Relaxed structures from a DFT study of interstitial W in SrTiO3 (Pm-3m)

They can include metastable forms and reference structures, such as a clean host or a free molecule. Learned potentials proposed many of the starting structures, and made any amorphous part.

A periodic cell (O36Sr12Ti12W, charge +2, atomic moments summing to 1.9 μB), relaxed in r2SCAN:
61
Lattice="3.9067 7.8133 3.9067 3.9067 3.9067 -7.8133 -3.9067 7.8133 -3.9067" pbc="T T T"
O 0.034 9.816 -9.802
Sr 0.84 7.908 -7.891
Sr 3.865 3.909 -7.76
O 2.141 5.824 -7.773
O 2.031 9.901 -7.779
Sr 0.034 11.629 -7.764
Sr 3.879 11.695 -7.813
O 2.08 13.691 -7.774
O -1.785 9.575 -7.736
Sr 3.922 15.597 -7.711
Ti 1.952 13.611 -5.881
Ti 2.102 5.866 -5.83
O 2.137 7.809 -5.826
O 5.687 7.816 -5.761
Ti 5.823 9.73 -5.832
Ti -1.972 9.778 -5.755
Ti 1.995 9.814 -5.793
O 3.914 9.89 -5.827
O 1.876 11.722 -5.841
O 5.91 11.69 -5.788
O 0.032 9.704 -5.732
O 3.902 13.634 -5.703
O 3.891 5.696 -5.645
O 1.995 15.581 -5.606
O -2.095 7.848 -5.48
O 1.662 5.876 -3.969
O -1.752 5.804 -3.862
Sr 0.019 7.837 -3.938
Sr 3.9 7.841 -3.865
O 2.05 9.788 -3.868
Sr -0.059 11.7 -3.926
Sr 3.905 11.784 -3.879
O 1.579 13.513 -3.935
O 5.769 9.699 -3.798
O -2.082 9.931 -3.833
W 2.247 15.371 -3.541
O 3.623 14.108 -2.486
O 3.841 5.923 -2.157
Ti 1.929 5.845 -2.05
O 1.99 3.907 -2.013
Ti -1.874 5.941 -2.011
O 1.822 7.809 -1.978
O -1.854 7.854 -1.999
Ti 1.955 9.803 -1.962
Ti 5.845 9.802 -1.961
O -0.012 9.919 -2.03
Ti -1.893 9.797 -1.927
O 2.118 11.694 -1.884
O 5.693 11.708 -1.878
O 0.016 5.812 -1.834
O 3.901 9.639 -1.782
Ti 1.822 13.598 -1.837
O -0.064 13.555 -1.74
Sr 3.397 7.777 -0.089
Sr 0.126 3.979 -0.003
O 1.993 5.787 0.038
O 1.799 9.7 0.029
Sr 3.893 11.65 0.066
O 3.92 9.761 1.825
Ti 1.984 9.725 1.937
O 2.043 11.688 1.876

A periodic cell (O36Sr12Ti12W, charge +3, atomic moments summing to 0.9 μB), relaxed in r2SCAN:
61
Lattice="3.9067 7.8133 3.9067 3.9067 3.9067 -7.8133 -3.9067 7.8133 -3.9067" pbc="T T T"
O 0.013 9.835 -9.763
Sr 3.885 3.899 -7.769
O 2.138 5.793 -7.754
Sr 0.924 7.882 -7.841
O 2.053 9.921 -7.774
Sr 0.037 11.611 -7.77
Sr 3.907 11.687 -7.809
O 2.081 13.704 -7.776
Sr 3.92 15.593 -7.684
Ti 1.945 13.571 -5.93
Ti 2.132 5.848 -5.819
O 2.177 7.803 -5.791
O 5.669 7.807 -5.799
O 0.018 9.664 -5.785
Ti 5.838 9.729 -5.834
Ti 2.011 9.795 -5.781
O 3.916 9.909 -5.798
O 1.854 11.723 -5.815
O 5.924 11.693 -5.783
Ti -1.974 9.851 -5.728
O 3.884 13.635 -5.688
O 3.909 5.666 -5.646
O -2.191 7.874 -5.637
O 1.987 15.558 -5.569
O 1.663 5.871 -3.964
Sr 0.012 7.844 -3.954
O -1.786 5.862 -3.875
Sr 3.917 7.848 -3.869
O 2.01 9.798 -3.869
Sr -0.045 11.715 -3.914
Sr 3.934 11.781 -3.88
O 1.573 13.573 -3.946
O 5.795 9.684 -3.795
O -2.051 9.882 -3.849
O 2.034 17.327 -3.802
W 2.241 15.368 -3.599
O 3.587 14.142 -2.47
O 3.837 5.924 -2.172
Ti 1.937 5.878 -2.06
O 2.013 3.902 -2.022
Ti -1.869 5.94 -1.981
O 1.802 7.81 -1.99
O -1.826 7.856 -1.98
Ti 1.965 9.79 -1.962
Ti 5.855 9.808 -1.962
O -0.011 9.94 -2.013
O 0.012 5.783 -1.858
Ti -1.877 9.796 -1.918
O 2.139 11.704 -1.885
O 5.691 11.694 -1.855
O 3.89 9.627 -1.819
O -0.054 13.505 -1.762
Ti 1.836 13.557 -1.815
Sr 3.386 7.782 -0.068
Sr 0.127 3.976 -0.001
O 1.974 5.786 0.033
O 1.808 9.713 0.029
Sr 3.891 11.662 0.071
O 1.999 11.714 1.841
Ti 1.985 9.732 1.939
O 3.901 9.844 1.877

A periodic cell (O78Sr26Ti26W, charge +4), relaxed in r2SCAN:
131
Lattice="11.72 3.9067 0 0 11.72 -3.9067 3.9067 0 11.72" pbc="T T T"
Ti 5.874 9.819 -1.967
Ti 9.767 9.816 -1.978
O 7.791 9.961 -2.023
O 2.186 11.7 -1.968
O 9.919 11.729 -1.991
Ti 9.86 13.671 -1.963
O 11.739 13.805 -2.026
O 0.003 5.751 -1.906
O 1.859 7.763 -1.878
O 3.901 9.598 -1.903
Ti 2.015 9.731 -1.948
O 5.584 11.765 -1.95
O 7.826 13.458 -1.796
Sr 8 3.936 -0.069
Sr 4.848 3.971 -0.069
Sr 11.174 7.847 -0.056
O 1.557 1.92 -0.045
O 1.974 5.603 0.048
O 9.811 5.812 -0.009
O 5.971 6.013 -0.005
Sr 3.982 7.803 0.008
Sr 7.764 7.841 -0.01
O 1.884 9.785 -0.013
O 5.909 9.762 -0.003
O 9.665 9.8 -0.01
Sr 7.84 11.668 0.046
Sr 11.696 11.725 0.01
O 9.871 13.663 -0.008
Sr 3.943 11.638 0.076
W 2.212 3.695 0.204
O 3.505 2.496 1.398
Ti 6.054 1.927 1.949
O 3.911 5.717 1.944
O 2.061 7.803 1.855
Ti 1.952 9.811 1.94
O 3.906 9.824 1.901
O 11.698 9.958 1.915
O 9.638 11.726 1.944
Ti 9.741 13.657 1.925
O 1.57 3.936 1.992
O 6.067 3.884 1.995
O 9.606 3.88 1.956
Ti 9.735 5.832 1.982
Ti 5.904 5.927 1.98
O 7.823 5.981 1.951
O 5.765 7.819 2.005
O 9.843 7.807 1.991
O 7.796 9.691 2.016
Ti 5.869 9.777 1.972
Ti 9.769 9.796 1.987
O 5.919 11.728 1.968
O 11.716 13.582 2.023
Ti 1.855 1.762 2.124
O 11.697 5.643 2.133
Ti 1.941 5.995 2.069
O 2.182 1.92 3.902
O 5.624 1.945 3.861
Sr 3.928 3.928 3.852
Sr 7.836 3.922 3.913
O 9.668 5.842 3.915
O 5.9 5.881 3.916
Sr 3.936 7.845 3.935
Sr 7.838 7.829 3.913
Sr 11.654 7.837 3.943
O 5.805 9.764 3.928
O 9.795 9.783 3.904
O 13.658 9.793 3.898
Sr 3.887 11.669 3.88
Sr 7.827 11.675 3.881
Sr 11.695 11.739 3.917
O 9.642 13.621 3.881
O 13.753 13.624 3.883
Sr 11.665 3.836 3.992
O 7.785 2.023 5.705
O 11.731 5.907 5.712
O 11.734 13.666 5.729
Ti 5.839 1.958 5.784
O 5.787 3.903 5.82
Ti 5.876 5.821 5.825
O 3.916 5.91 5.838
Ti 9.779 5.861 5.833
O 9.72 7.827 5.839
O 13.731 7.812 5.813
O 7.806 9.818 5.82
O 9.803 11.723 5.834
Ti 9.806 13.636 5.773
Ti 13.686 13.649 5.824
O 9.818 3.901 5.889
O 13.609 3.9 5.86
O 7.808 5.807 5.929
Ti 13.679 5.883 5.896
O 5.909 7.797 5.906
O 3.909 9.718 5.923
Ti 5.878 9.702 5.873
O 11.728 9.732 5.878
Ti 9.771 9.769 5.868
Ti 13.692 9.771 5.889
O 5.81 11.72 5.862
O 13.653 11.71 5.861
O 3.908 1.885 6.01
O 5.999 2.015 7.802
Sr 3.887 3.916 7.777
Sr 7.879 3.909 7.799
Sr 11.717 3.9 7.798
O 9.839 5.928 7.778
O 13.54 5.874 7.774
Sr 3.905 7.814 7.785
Sr 7.873 7.831 7.778
Sr 11.734 7.856 7.791
O 5.909 9.737 7.835
O 9.714 9.816 7.802
O 13.706 9.755 7.798
Sr 11.76 11.729 7.755
Sr 7.848 11.758 7.768
O 9.97 13.628 7.82
O 13.591 13.685 7.808
Sr 15.585 15.58 7.767
O 5.829 5.765 7.856
O 3.879 2.023 9.548
Ti 5.857 1.828 9.615
O 9.86 3.909 9.6
O 13.714 3.899 9.716
Ti 5.882 5.911 9.691
Ti 13.684 5.852 9.701
Ti 9.858 5.952 9.674
O 13.539 7.83 9.736
O 9.879 7.856 9.703
O 11.742 5.818 9.77
O 7.832 5.902 9.754
O 7.806 1.946 9.901
O 5.912 3.854 10.012

A periodic cell (O78Sr26Ti26W, charge +2, atomic moments summing to 1.8 μB), relaxed in r2SCAN:
131
Lattice="11.72 3.9067 0 0 11.72 -3.9067 3.9067 0 11.72" pbc="T T T"
Ti 9.775 9.744 -1.969
O 2.011 11.719 -2
O 9.809 11.707 -1.957
O 11.702 13.734 -2.013
O 1.884 7.8 -1.891
Ti 1.953 9.651 -1.874
O 3.907 9.72 -1.933
Ti 5.901 9.726 -1.922
O 7.831 9.773 -1.924
O 5.896 11.709 -1.867
Ti 9.743 13.629 -1.908
O 7.814 13.613 -1.819
O 1.916 2.015 -0.011
Sr 3.938 3.904 -0.005
Sr 7.7 3.926 -0.015
Sr 10.955 3.89 0.004
O 1.951 5.794 -0.01
O 5.862 5.86 -0.003
O 9.667 5.91 -0.013
Sr 3.936 7.785 0.02
Sr 7.82 7.795 0.002
Sr 11.678 7.796 -0.004
O 5.883 9.71 0.007
O 1.904 9.803 -0.003
O 9.775 9.768 0.004
Sr 3.937 11.718 -0.018
Sr 7.818 11.695 0.003
Sr 11.693 11.689 0.025
O 9.837 13.635 0.01
O 3.915 1.995 1.9
O 5.927 3.911 1.942
O 3.902 5.798 1.938
Ti 1.949 5.899 1.928
O 2.009 7.813 1.892
O 3.904 9.83 1.905
Ti 5.854 9.765 1.931
Ti 9.76 9.766 1.932
O 11.721 9.817 1.948
O 5.915 11.715 1.905
Ti 9.768 13.672 1.943
Ti 5.902 1.999 1.995
Ti 1.963 2.078 2.021
O 1.898 3.918 2.001
O 9.627 3.909 2.013
O 11.707 5.801 1.954
Ti 5.854 5.879 1.972
Ti 9.737 5.897 1.995
O 7.791 5.953 1.979
O 5.78 7.814 1.989
O 9.816 7.818 1.95
O 7.808 9.709 1.972
Ti 1.949 9.781 1.958
O 9.713 11.716 1.98
O 11.722 13.619 2.003
O 1.98 1.923 3.899
O 5.79 2.007 3.917
Sr 3.929 3.934 3.913
Sr 7.819 3.919 3.911
Sr 11.689 3.911 3.893
O 5.838 5.818 3.909
O 1.97 5.895 3.893
O 9.749 5.889 3.906
Sr 3.889 7.778 3.881
Sr 7.824 7.794 3.89
Sr 11.71 7.824 3.906
O 9.778 9.733 3.895
O 5.829 9.805 3.903
Sr 3.878 11.715 3.906
Sr 7.847 11.71 3.901
Sr 11.718 11.703 3.887
O 13.74 13.616 3.884
O 9.695 13.713 3.885
O 11.718 13.733 5.717
Ti 5.864 1.927 5.837
O 7.81 2.006 5.799
O 9.82 3.909 5.823
O 11.72 5.917 5.83
O 5.912 7.801 5.795
O 13.751 7.81 5.817
Ti 5.862 9.637 5.772
Ti 9.802 9.721 5.798
O 11.737 9.667 5.822
Ti 13.684 9.738 5.824
O 7.82 9.826 5.848
O 9.905 11.713 5.783
Ti 13.646 13.619 5.799
Ti 9.8 13.712 5.791
O 3.906 1.886 5.897
O 5.797 3.901 5.914
O 13.615 3.907 5.891
Ti 5.864 5.809 5.872
O 7.807 5.806 5.854
O 3.907 5.921 5.863
Ti 9.772 5.854 5.864
Ti 13.682 5.853 5.859
O 9.709 7.805 5.852
O 3.892 9.72 5.901
O 5.787 11.716 5.91
O 13.601 11.711 5.859
O 5.906 1.902 7.805
Sr 3.877 3.926 7.782
Sr 7.839 3.932 7.774
Sr 11.721 3.928 7.794
O 5.857 5.923 7.809
O 9.753 5.855 7.798
O 13.646 5.912 7.792
Sr 3.881 7.809 7.803
Sr 7.853 7.822 7.801
Sr 11.714 7.822 7.795
O 5.891 9.703 7.809
O 9.862 9.711 7.814
O 13.667 9.764 7.806
W 5.858 11.718 7.814
Sr 8.581 11.733 7.787
Sr 11.835 11.696 7.808
O 13.512 13.631 7.807
O 9.928 13.711 7.811
O 3.901 1.996 9.733
Ti 5.869 2.063 9.673
O 5.925 3.914 9.688
O 13.633 3.914 9.665
O 11.697 5.85 9.725
Ti 13.638 5.891 9.713
O 7.827 1.884 9.812
O 9.718 3.914 9.762
O 3.91 5.8 9.763
Ti 5.86 5.858 9.761
O 7.805 5.916 9.759
Ti 9.759 5.872 9.764
O 9.793 7.804 9.766
O 13.639 7.817 9.756

A periodic cell (O78Sr26Ti26W, atomic moments summing to 1.8 μB), relaxed in r2SCAN:
131
Lattice="11.72 3.9067 0 0 11.72 -3.9067 3.9067 0 11.72" pbc="T T T"
O 3.933 9.786 -1.967
Ti 9.773 9.752 -1.956
O 11.691 13.694 -1.988
O 1.951 7.803 -1.897
O 5.836 7.807 -1.938
Ti 1.954 9.738 -1.926
Ti 5.894 9.732 -1.898
O 7.839 9.714 -1.895
O 1.957 11.721 -1.855
O 5.964 11.712 -1.884
O 9.753 11.709 -1.937
Ti 9.737 13.637 -1.903
O 7.814 13.663 -1.832
O 1.944 2.06 -0.001
Sr 3.921 3.902 0.001
Sr 7.701 3.92 0.002
Sr 10.967 3.904 0.001
O 1.932 5.815 0.005
O 5.885 5.841 -0.005
O 9.635 5.911 0.001
Sr 3.905 7.804 0.012
Sr 7.812 7.803 0.017
Sr 11.696 7.796 -0.003
O 5.865 9.743 0.009
O 1.934 9.75 0.015
O 9.805 9.761 0.01
Sr 3.934 11.719 -0.005
Sr 7.809 11.706 0.021
Sr 11.726 11.703 0.009
O 9.815 13.641 0.019
O 3.933 1.944 1.919
O 3.904 5.839 1.918
O 11.688 5.839 1.938
Ti 1.954 5.851 1.942
O 1.971 7.805 1.94
O 5.821 7.812 1.945
Ti 1.954 9.761 1.933
O 3.908 9.793 1.932
O 7.815 9.752 1.95
Ti 9.766 9.773 1.944
O 5.879 11.72 1.942
Ti 1.957 1.982 1.976
Ti 5.892 1.997 2.017
O 1.943 3.915 2.005
O 5.886 3.912 1.955
O 9.652 3.914 2.024
Ti 5.849 5.886 1.974
O 7.785 5.921 2.012
Ti 9.731 5.905 2.001
O 9.777 7.824 1.961
Ti 5.855 9.776 1.974
O 11.723 9.776 1.976
O 9.756 11.718 1.981
Ti 9.768 13.675 1.954
O 11.722 13.662 1.988
O 1.958 1.975 3.923
O 5.814 1.982 3.921
Sr 3.914 3.919 3.918
Sr 7.805 3.927 3.928
Sr 11.697 3.907 3.893
O 5.813 5.845 3.902
O 2.001 5.876 3.912
O 9.77 5.888 3.917
Sr 3.901 7.802 3.895
Sr 7.801 7.819 3.916
Sr 11.733 7.808 3.899
O 5.856 9.747 3.891
O 9.762 9.737 3.897
Sr 3.882 11.721 3.912
Sr 7.837 11.72 3.92
Sr 11.73 11.699 3.887
O 13.72 13.642 3.891
O 9.719 13.706 3.889
O 11.72 13.682 5.738
O 7.813 1.965 5.826
O 9.779 3.909 5.834
O 7.81 5.85 5.838
Ti 13.684 5.85 5.839
O 5.87 7.806 5.809
Ti 5.858 9.742 5.84
Ti 9.802 9.722 5.814
O 11.749 9.705 5.8
Ti 13.687 9.739 5.84
O 5.856 11.722 5.763
O 9.88 11.713 5.787
Ti 13.644 13.628 5.797
Ti 9.797 13.71 5.809
O 3.907 1.925 5.88
Ti 5.863 1.959 5.881
O 5.843 3.915 5.871
O 13.657 3.907 5.871
O 3.91 5.88 5.895
Ti 5.861 5.872 5.871
Ti 9.768 5.855 5.872
O 11.72 5.874 5.864
O 9.756 7.803 5.852
O 13.714 7.815 5.869
O 3.88 9.776 5.894
O 7.844 9.787 5.876
O 13.649 11.714 5.859
O 5.877 1.972 7.799
Sr 3.909 3.917 7.802
Sr 7.805 3.925 7.804
Sr 11.727 3.921 7.793
O 5.88 5.904 7.809
O 9.727 5.864 7.804
O 13.671 5.883 7.804
Sr 3.892 7.818 7.814
Sr 7.836 7.831 7.818
Sr 11.722 7.822 7.796
O 5.869 9.661 7.815
O 9.897 9.714 7.812
O 13.649 9.784 7.819
W 5.859 11.721 7.814
Sr 8.567 11.723 7.812
Sr 11.833 11.705 7.81
O 13.526 13.63 7.816
O 9.915 13.716 7.81
Ti 5.859 1.988 9.741
O 5.862 3.919 9.712
O 13.571 3.914 9.697
O 11.694 5.91 9.707
Ti 13.641 5.894 9.713
O 3.88 1.935 9.782
O 7.842 1.933 9.801
O 9.779 3.917 9.75
O 3.909 5.864 9.75
Ti 5.859 5.863 9.768
O 7.811 5.856 9.784
Ti 9.759 5.872 9.77
O 13.698 7.818 9.751

A periodic cell (O78Sr26Ti26W, charge +6), relaxed in r2SCAN:
131
Lattice="11.72 3.9067 0 0 11.72 -3.9067 3.9067 0 11.72" pbc="T T T"
O 3.517 10.165 -2.63
O 1.619 11.586 -2.12
O 2.071 7.802 -1.996
O 7.853 13.715 -1.987
O 5.67 7.867 -1.945
Ti 6.044 9.773 -1.948
Ti 9.84 9.766 -1.908
O 6.006 11.71 -1.874
O 9.706 11.685 -1.945
Ti 9.747 13.678 -1.897
O 7.817 9.641 -1.766
Ti 1.783 9.581 -1.662
O 11.681 13.507 -1.536
O 2.31 1.341 0.012
O 5.983 2.188 0.035
Sr 4.01 3.938 0.029
Sr 7.779 3.952 0.017
Sr 11.248 4.076 0.008
O 5.944 5.838 0.01
O 1.843 5.9 0.003
O 9.608 5.887 0.006
Sr 11.67 7.864 0.039
O 9.879 9.741 0.018
O 2.293 9.755 0.032
O 5.587 9.763 -0.031
Sr 7.849 11.728 0.033
Sr 3.969 11.775 0.032
O 9.577 13.659 0.046
Sr 3.941 7.714 0.079
Sr 7.839 7.776 0.052
Sr 11.641 11.603 0.144
O 2.005 3.806 1.774
O 11.731 5.911 1.795
O 7.792 9.76 1.753
O 11.74 13.651 1.752
O 3.903 5.832 1.88
Ti 5.837 9.769 1.872
Ti 9.806 13.696 1.929
O 13.656 15.617 1.943
O 3.954 1.849 2.034
Ti 1.99 1.985 2.003
Ti 5.95 2.064 2.049
O 9.812 3.887 2.005
Ti 1.943 5.874 1.95
Ti 5.879 5.888 1.996
Ti 9.773 5.907 2.01
O 1.943 7.781 1.979
O 5.859 7.808 1.959
O 9.721 7.809 1.991
Ti 1.955 9.79 2.047
Ti 9.71 9.768 2.003
O 5.865 11.708 1.965
O 9.769 11.707 2.001
O 5.846 3.923 2.078
O 7.809 5.827 2.07
O 11.702 9.703 2.095
O 3.925 9.751 2.198
O 1.895 1.882 3.846
Sr 3.828 7.683 3.827
Sr 3.946 3.908 3.937
O 2.056 5.75 3.885
O 9.865 5.885 3.919
Sr 7.842 7.73 3.885
Sr 11.754 7.781 3.886
O 6.168 9.762 3.898
Sr 3.852 11.75 3.892
Sr 11.729 11.719 3.897
Sr 7.883 11.766 3.901
O 9.94 13.707 3.897
O 13.459 13.682 3.892
O 5.994 1.964 3.965
Sr 7.862 3.929 3.951
Sr 11.675 3.952 3.965
O 5.774 5.89 3.956
O 9.501 9.755 3.962
O 3.85 9.618 5.482
Ti 5.677 9.584 5.599
O 11.723 9.634 5.688
O 3.92 1.921 5.798
O 7.811 5.797 5.802
O 13.731 7.782 5.849
Ti 9.941 9.765 5.848
O 9.907 11.711 5.804
O 13.604 11.676 5.828
Ti 9.841 13.793 5.759
Ti 5.909 1.924 5.874
O 5.829 3.884 5.916
O 9.807 3.926 5.872
Ti 5.906 5.782 5.887
Ti 9.784 5.891 5.902
O 11.724 5.937 5.925
Ti 13.713 5.873 5.896
O 9.591 7.87 5.888
Ti 13.745 9.746 5.85
Ti 13.629 13.678 5.854
O 7.816 1.967 6.048
O 3.912 5.886 5.954
O 5.963 7.814 5.964
O 11.755 13.696 5.96
O 5.526 11.589 6.059
O 7.42 10.166 6.563
Sr 3.91 3.898 7.816
Sr 7.868 3.93 7.804
Sr 11.74 3.979 7.804
O 9.696 5.915 7.816
O 13.769 5.851 7.816
Sr 3.826 7.659 7.823
Sr 7.855 7.797 7.82
Sr 11.777 7.817 7.803
O 5.029 9.795 7.831
O 9.972 9.81 7.828
O 13.559 9.755 7.807
W 6.238 11.109 7.83
Sr 11.922 11.77 7.818
Sr 8.729 11.992 7.818
O 13.818 13.637 7.826
O 5.773 1.868 7.91
O 5.928 5.771 7.863
O 7.869 1.878 9.711
Ti 5.863 1.98 9.743
O 9.795 3.948 9.69
O 3.92 5.853 9.69
O 11.706 5.949 9.674
O 13.705 7.813 9.744
O 13.676 3.903 9.751
Ti 5.913 5.812 9.798
Ti 9.777 5.921 9.777
Ti 13.655 5.928 9.771
O 7.809 5.787 9.867
O 3.928 1.997 9.96
O 5.898 3.819 9.96

A periodic cell (O78Sr26Ti26W, charge +1, atomic moments summing to 2.8 μB), relaxed in r2SCAN:
131
Lattice="11.72 3.9067 0 0 11.72 -3.9067 3.9067 0 11.72" pbc="T T T"
Ti 9.781 9.748 -1.957
O 3.915 9.759 -1.952
O 11.697 13.754 -2.04
O 1.895 7.802 -1.887
O 5.877 7.809 -1.947
Ti 1.957 9.729 -1.913
Ti 5.904 9.735 -1.901
O 7.838 9.764 -1.919
O 5.916 11.71 -1.896
O 9.809 11.716 -1.947
Ti 9.741 13.638 -1.903
O 1.988 11.721 -1.833
O 7.816 13.622 -1.801
O 1.917 2.075 -0.001
Sr 3.916 3.905 -0.001
Sr 7.698 3.926 -0.008
Sr 11.007 3.898 0.012
O 1.95 5.807 0.006
O 5.862 5.848 -0.007
O 9.667 5.892 -0.003
Sr 3.906 7.804 0.015
Sr 7.814 7.802 0.015
Sr 11.695 7.799 0.002
O 1.892 9.742 0.019
O 5.88 9.742 0.006
O 9.778 9.767 0.01
Sr 3.934 11.719 -0.002
Sr 7.81 11.698 0.024
Sr 11.725 11.695 0.02
O 9.865 13.648 0.014
O 3.921 1.956 1.877
O 5.913 3.904 1.942
O 3.902 5.801 1.943
O 11.697 5.789 1.938
Ti 1.952 5.856 1.943
O 2.003 7.804 1.946
O 5.784 7.808 1.943
Ti 1.953 9.761 1.942
O 3.905 9.824 1.906
Ti 9.764 9.773 1.943
O 5.912 11.719 1.943
Ti 1.957 1.993 1.986
Ti 5.897 1.995 2.01
O 1.905 3.913 2.017
O 9.63 3.913 1.998
Ti 5.845 5.887 1.972
O 7.788 5.948 1.986
Ti 9.726 5.901 1.999
O 9.819 7.818 1.956
O 7.811 9.707 1.971
Ti 5.853 9.774 1.969
O 11.719 9.809 1.961
O 9.716 11.718 1.978
O 11.72 13.622 2.04
Ti 9.768 13.674 1.954
O 1.983 1.982 3.925
O 5.774 1.98 3.915
Sr 3.915 3.923 3.916
Sr 7.806 3.929 3.921
Sr 11.704 3.908 3.895
O 5.835 5.836 3.898
O 1.974 5.88 3.916
O 9.759 5.882 3.911
Sr 3.901 7.794 3.896
Sr 7.803 7.812 3.912
Sr 11.731 7.81 3.902
O 5.827 9.739 3.89
O 9.771 9.741 3.904
Sr 3.882 11.718 3.909
Sr 7.829 11.717 3.918
Sr 11.73 11.694 3.892
O 13.759 13.646 3.9
O 9.666 13.697 3.894
O 5.82 11.721 5.744
O 11.714 13.724 5.71
O 7.813 2.003 5.776
O 9.816 3.907 5.838
Ti 13.686 5.849 5.844
O 11.721 5.918 5.845
O 5.905 7.807 5.795
Ti 5.864 9.729 5.83
Ti 9.811 9.723 5.815
O 11.742 9.675 5.828
Ti 13.693 9.735 5.842
O 9.899 11.711 5.814
Ti 13.645 13.628 5.804
Ti 9.798 13.707 5.808
O 3.908 1.893 5.908
Ti 5.862 1.955 5.872
O 5.807 3.914 5.868
O 13.62 3.907 5.87
O 7.811 5.815 5.852
O 3.908 5.917 5.871
Ti 5.862 5.863 5.869
Ti 9.771 5.852 5.872
O 9.71 7.807 5.859
O 13.749 7.816 5.873
O 3.889 9.762 5.941
O 7.831 9.837 5.875
O 13.615 11.721 5.871
O 5.918 1.976 7.797
Sr 3.91 3.915 7.8
Sr 7.806 3.931 7.793
Sr 11.727 3.926 7.791
O 5.858 5.913 7.808
O 9.748 5.856 7.805
O 13.653 5.882 7.809
Sr 3.899 7.813 7.816
Sr 7.838 7.826 7.813
Sr 11.72 7.819 7.799
O 5.893 9.643 7.817
O 9.862 9.732 7.818
O 13.668 9.776 7.822
W 5.86 11.719 7.816
Sr 8.523 11.728 7.802
Sr 11.837 11.698 7.82
O 9.933 13.684 7.813
O 13.505 13.66 7.816
Ti 5.862 1.996 9.729
O 5.915 3.918 9.702
O 13.614 3.915 9.711
O 11.691 5.859 9.731
Ti 13.636 5.889 9.715
O 3.894 1.963 9.768
O 9.719 3.909 9.763
O 3.909 5.809 9.77
Ti 5.861 5.863 9.768
O 7.807 5.91 9.765
Ti 9.753 5.874 9.771
O 13.651 7.815 9.762
O 7.832 1.872 9.854

A periodic cell (O78Sr26Ti26W, charge +3, atomic moments summing to 0.9 μB), relaxed in r2SCAN:
131
Lattice="11.72 3.9067 0 0 11.72 -3.9067 3.9067 0 11.72" pbc="T T T"
Ti 9.771 9.75 -1.952
O 2.046 11.719 -2.032
O 11.711 13.739 -1.974
O 1.876 7.804 -1.9
O 5.901 7.804 -1.933
O 3.906 9.701 -1.924
Ti 5.892 9.724 -1.921
O 7.831 9.782 -1.908
O 5.884 11.71 -1.854
O 9.819 11.706 -1.949
Ti 9.737 13.632 -1.888
Ti 1.946 9.629 -1.827
O 7.815 13.607 -1.831
O 1.937 1.97 0
O 5.999 1.999 0.013
Sr 3.937 3.902 0.011
Sr 7.703 3.921 0
Sr 10.961 3.894 0.027
O 1.95 5.804 -0.007
O 5.868 5.859 0.015
O 9.669 5.913 -0.003
Sr 3.947 7.779 0.034
Sr 7.822 7.795 0.011
Sr 11.678 7.799 0.01
O 5.878 9.716 0.022
O 1.922 9.826 0.001
O 9.781 9.761 0.012
Sr 3.934 11.717 -0.005
Sr 7.815 11.695 0.007
Sr 11.676 11.687 0.046
O 9.813 13.634 0.022
O 3.917 2.011 1.936
O 3.904 5.798 1.947
Ti 1.945 5.923 1.945
O 2.009 7.817 1.886
O 3.905 9.823 1.931
Ti 5.854 9.758 1.922
Ti 9.759 9.766 1.946
O 5.911 11.715 1.928
Ti 5.889 1.996 1.994
O 1.896 3.917 1.984
O 5.934 3.914 1.97
O 9.627 3.909 2.024
O 11.716 5.799 1.964
Ti 5.853 5.873 1.979
Ti 9.734 5.899 2.015
O 7.795 5.955 1.998
O 5.787 7.816 2.011
O 9.819 7.816 1.964
O 7.81 9.71 1.977
Ti 1.948 9.795 1.995
O 11.725 9.815 1.961
O 9.717 11.713 1.988
O 11.725 13.619 1.988
Ti 9.767 13.673 1.958
Ti 1.948 2.106 2.069
O 1.972 1.902 3.904
O 5.813 2.003 3.933
Sr 3.933 3.941 3.929
Sr 7.824 3.913 3.919
Sr 11.681 3.914 3.918
O 5.838 5.828 3.932
O 1.975 5.886 3.891
O 9.756 5.887 3.919
Sr 3.881 7.773 3.891
Sr 7.833 7.786 3.896
Sr 11.699 7.833 3.927
O 9.774 9.733 3.906
O 5.845 9.812 3.919
Sr 3.88 11.718 3.921
Sr 7.852 11.71 3.905
Sr 11.71 11.709 3.906
O 13.718 13.616 3.891
O 9.721 13.709 3.896
O 11.72 13.735 5.75
Ti 5.863 1.917 5.827
O 7.809 2.002 5.836
O 9.818 3.908 5.837
O 11.723 5.913 5.847
O 5.92 7.797 5.84
O 13.747 7.805 5.812
Ti 5.868 9.608 5.754
Ti 9.798 9.724 5.808
O 11.738 9.666 5.825
Ti 13.68 9.748 5.844
O 9.905 11.713 5.799
Ti 13.648 13.626 5.827
Ti 9.797 13.711 5.802
O 3.907 1.893 5.895
O 5.802 3.897 5.936
O 13.622 3.906 5.897
Ti 5.865 5.789 5.878
O 7.808 5.805 5.865
O 3.909 5.917 5.876
Ti 9.772 5.856 5.88
Ti 13.678 5.863 5.899
O 9.713 7.805 5.863
O 3.898 9.703 5.885
O 7.818 9.823 5.863
O 5.769 11.716 5.947
O 13.6 11.708 5.854
O 5.893 1.89 7.823
Sr 3.866 3.936 7.789
Sr 7.855 3.935 7.778
Sr 11.72 3.927 7.816
O 5.862 5.911 7.83
O 9.752 5.858 7.812
O 13.654 5.906 7.801
Sr 3.874 7.812 7.812
Sr 7.854 7.821 7.814
Sr 11.71 7.826 7.812
O 5.877 9.745 7.824
O 9.864 9.71 7.828
O 13.664 9.761 7.809
W 5.863 11.717 7.817
Sr 8.572 11.73 7.796
Sr 11.832 11.702 7.821
O 13.536 13.623 7.812
O 3.907 2.015 9.746
Ti 5.869 2.087 9.65
O 5.937 3.913 9.722
O 13.649 3.911 9.676
O 11.701 5.84 9.733
Ti 13.639 5.898 9.743
O 7.823 1.884 9.8
O 9.714 3.915 9.774
O 3.914 5.791 9.768
Ti 5.859 5.859 9.772
O 7.805 5.924 9.776
Ti 9.759 5.87 9.776
O 13.632 7.817 9.756
